Relaxed structures: Ti4ZrS5Se5

In Ti4ZrS5Se5, every Zr atom was replaced by Nb, Mo, Sn or Pt. Each began in the structure of Ti4ZrS5Se5, and the atoms and the lattice relaxed within its symmetry.

Ti4ZrS5Se5 (P3m1), relaxed in r2SCAN+rVV10:
{"group": "P3m1", "cell": {"a": 3.533, "c": 29.674}, "sites": [["S", "1b", "1/3", "2/3", 0.0498], ["S", "1b", "1/3", "2/3", 0.4454], ["S", "1c", "2/3", "1/3", 0.3539], ["S", "1c", "2/3", "1/3", 0.5441], ["S", "1c", "2/3", "1/3", 0.752], ["Se", "1b", "1/3", "2/3", 0.2535], ["Se", "1b", "1/3", "2/3", 0.6514], ["Se", "1b", "1/3", "2/3", 0.8489], ["Se", "1c", "2/3", "1/3", 0.1507], ["Se", "1c", "2/3", "1/3", 0.9528], ["Ti", "1a", 0, 0, 0.0056], ["Ti", "1a", 0, 0, 0.2021], ["Ti", "1a", 0, 0, 0.3997], ["Ti", "1a", 0, 0, 0.7961], ["Zr", "1a", 0, 0, 0.5941]]}

Ti4NbS5Se5 (P3m1), relaxed in r2SCAN+rVV10:
{"group": "P3m1", "cell": {"a": 3.463, "c": 29.823}, "sites": [["Nb", "1a", 0, 0, 0.5935], ["S", "1b", "1/3", "2/3", 0.0505], ["S", "1b", "1/3", "2/3", 0.448], ["S", "1c", "2/3", "1/3", 0.355], ["S", "1c", "2/3", "1/3", 0.5443], ["S", "1c", "2/3", "1/3", 0.749], ["Se", "1b", "1/3", "2/3", 0.2551], ["Se", "1b", "1/3", "2/3", 0.6496], ["Se", "1b", "1/3", "2/3", 0.8476], ["Se", "1c", "2/3", "1/3", 0.1509], ["Se", "1c", "2/3", "1/3", 0.952], ["Ti", "1a", 0, 0, 0.0055], ["Ti", "1a", 0, 0, 0.2031], ["Ti", "1a", 0, 0, 0.4015], ["Ti", "1a", 0, 0, 0.7943]]}

Ti4NbS5Se5 (P3m1), relaxed in rVV10:
{"group": "P3m1", "cell": {"a": 3.496, "c": 29.861}, "sites": [["Nb", "1a", 0, 0, 0.593], ["S", "1b", "1/3", "2/3", 0.0512], ["S", "1b", "1/3", "2/3", 0.4485], ["S", "1c", "2/3", "1/3", 0.3545], ["S", "1c", "2/3", "1/3", 0.5432], ["S", "1c", "2/3", "1/3", 0.7484], ["Se", "1b", "1/3", "2/3", 0.2564], ["Se", "1b", "1/3", "2/3", 0.6503], ["Se", "1b", "1/3", "2/3", 0.8484], ["Se", "1c", "2/3", "1/3", 0.1501], ["Se", "1c", "2/3", "1/3", 0.9513], ["Ti", "1a", 0, 0, 0.006], ["Ti", "1a", 0, 0, 0.2033], ["Ti", "1a", 0, 0, 0.4015], ["Ti", "1a", 0, 0, 0.7939]]}

Ti4MoS5Se5 (P3m1), unstable to distortion according to a learned potential, relaxed in rVV10:
{"group": "P3m1", "cell": {"a": 3.468, "c": 29.823}, "sites": [["Mo", "1a", 0, 0, 0.5922], ["S", "1b", "1/3", "2/3", 0.0513], ["S", "1b", "1/3", "2/3", 0.451], ["S", "1c", "2/3", "1/3", 0.3561], ["S", "1c", "2/3", "1/3", 0.5441], ["S", "1c", "2/3", "1/3", 0.7459], ["Se", "1b", "1/3", "2/3", 0.2577], ["Se", "1b", "1/3", "2/3", 0.6486], ["Se", "1b", "1/3", "2/3", 0.8469], ["Se", "1c", "2/3", "1/3", 0.1504], ["Se", "1c", "2/3", "1/3", 0.9505], ["Ti", "1a", 0, 0, 0.0056], ["Ti", "1a", 0, 0, 0.2041], ["Ti", "1a", 0, 0, 0.4035], ["Ti", "1a", 0, 0, 0.7921]]}

Ti4SnS5Se5 (P3m1), relaxed in rVV10:
{"group": "P3m1", "cell": {"a": 3.58, "c": 29.698}, "sites": [["S", "1b", "1/3", "2/3", 0.0508], ["S", "1b", "1/3", "2/3", 0.4443], ["S", "1c", "2/3", "1/3", 0.3522], ["S", "1c", "2/3", "1/3", 0.5417], ["S", "1c", "2/3", "1/3", 0.7531], ["Se", "1b", "1/3", "2/3", 0.2541], ["Se", "1b", "1/3", "2/3", 0.6518], ["Se", "1b", "1/3", "2/3", 0.8512], ["Se", "1c", "2/3", "1/3", 0.1498], ["Se", "1c", "2/3", "1/3", 0.9527], ["Sn", "1a", 0, 0, 0.5938], ["Ti", "1a", 0, 0, 0.0067], ["Ti", "1a", 0, 0, 0.202], ["Ti", "1a", 0, 0, 0.3984], ["Ti", "1a", 0, 0, 0.7973]]}

Ti4PtS5Se5 (P3m1), relaxed in rVV10:
{"group": "P3m1", "cell": {"a": 3.552, "c": 29.026}, "sites": [["Pt", "1a", 0, 0, 0.593], ["S", "1b", "1/3", "2/3", 0.0501], ["S", "1b", "1/3", "2/3", 0.454], ["S", "1c", "2/3", "1/3", 0.3589], ["S", "1c", "2/3", "1/3", 0.5484], ["S", "1c", "2/3", "1/3", 0.7435], ["Se", "1b", "1/3", "2/3", 0.2588], ["Se", "1b", "1/3", "2/3", 0.6431], ["Se", "1b", "1/3", "2/3", 0.8448], ["Se", "1c", "2/3", "1/3", 0.1512], ["Se", "1c", "2/3", "1/3", 0.9488], ["Ti", "1a", 0, 0, 0.0044], ["Ti", "1a", 0, 0, 0.2051], ["Ti", "1a", 0, 0, 0.4066], ["Ti", "1a", 0, 0, 0.7894]]}
